Relaxed structures: V2ClI5

In V2ClI5, every V atom was replaced by Mn, Fe or Co. Each began in the structure of V2ClI5, and the atoms and the lattice relaxed within its symmetry.

V2ClI5 (Amm2), spin-polarized, relaxed in rev-vdW-DF2 (VASP):
{"group": "Amm2", "cell": {"a": 6.387, "b": 12.059, "c": 6.812}, "sites": [["Cl", "2b", 0.5, 0, 0.7295], ["I", "2a", 0, 0, 0.3159], ["I", "4d", 0, 0.1553, 0.8319], ["I", "4e", 0.5, 0.1611, 0.1691], ["V", "4c", 0.2627, 0, 0.9992]]}

Mn2ClI5 (Amm2), spin-polarized, unstable to distortion according to a learned potential, relaxed in rev-vdW-DF2 (VASP):
{"group": "Amm2", "cell": {"a": 6.424, "b": 11.917, "c": 6.728}, "sites": [["Cl", "2b", 0.5, 0, 0.7281], ["I", "2a", 0, 0, 0.3217], ["I", "4d", 0, 0.1595, 0.8252], ["I", "4e", 0.5, 0.1619, 0.1759], ["Mn", "4c", 0.2546, 0, 0.9968]]}

Fe2ClI5 (Amm2), spin-polarized, relaxed in rev-vdW-DF2 (VASP):
{"group": "Amm2", "cell": {"a": 6.327, "b": 11.833, "c": 6.642}, "sites": [["Cl", "2b", 0.5, 0, 0.7091], ["Fe", "4c", 0.2846, 0, 0.0006], ["I", "2a", 0, 0, 0.3199], ["I", "4d", 0, 0.1551, 0.8298], ["I", "4e", 0.5, 0.1682, 0.1779]]}

Co2ClI5 (Amm2), relaxed in rev-vdW-DF2 (VASP):
{"group": "Amm2", "cell": {"a": 6.202, "b": 11.703, "c": 6.631}, "sites": [["Cl", "2b", 0.5, 0, 0.7414], ["Co", "4c", 0.2562, 0, 0.9996], ["I", "2a", 0, 0, 0.2998], ["I", "4d", 0, 0.1502, 0.8367], ["I", "4e", 0.5, 0.1535, 0.1659]]}

Co2ClI5 (Amm2), held on the lattice of V2ClI5, relaxed in r2SCAN+rVV10 (VASP):
{"group": "Amm2", "cell": {"a": 6.42, "b": 12.135, "c": 6.88}, "sites": [["Cl", "2b", 0.5, 0, 0.756], ["Co", "4c", 0.2564, 0, 0.0003], ["I", "2a", 0, 0, 0.2867], ["I", "4d", 0, 0.1436, 0.8442], ["I", "4e", 0.5, 0.1467, 0.1569]]}

Co2ClI5 (Amm2), held on the lattice of V2ClI5, relaxed in rev-vdW-DF2 (VASP):
{"group": "Amm2", "cell": {"a": 6.387, "b": 12.059, "c": 6.812}, "sites": [["Cl", "2b", 0.5, 0, 0.7521], ["Co", "4c", 0.2562, 0, 0.0002], ["I", "2a", 0, 0, 0.2897], ["I", "4d", 0, 0.1447, 0.8429], ["I", "4e", 0.5, 0.1478, 0.1588]]}
